Relaxed structures: LaPdSb2

Films of LaPdSb2 with (100) faces were cut to different thicknesses. Each has the bulk's composition, and bare surfaces. Indices refer to the conventional cell of the ordered crystal (P4/nmm). The in-plane lattice was held at the bulk's, and all atoms relaxed.

The (100) surface of LaPdSb2 (P4/nmm), 9.0 Å film, relaxed in PBEsol:
16
Lattice="4.472 0 0 0 9.9291 0 0 0 19.7137" pbc="T T F"
Sb 0 3.809 6.154
La 0 7.249 6.643
Sb 2.236 9.851 6.71
Pd 2.236 5.005 6.778
La 2.236 2.565 8.556
Pd 0 4.99 8.624
Sb 0 9.815 8.641
Sb 2.236 6.548 8.904
Sb 0 3.381 10.809
Sb 2.236 0.114 11.072
Pd 2.236 4.939 11.09
La 0 7.364 11.158
Pd 0 4.924 12.936
Sb 0 0.079 13.004
La 2.236 2.68 13.071
Sb 2.236 6.12 13.56
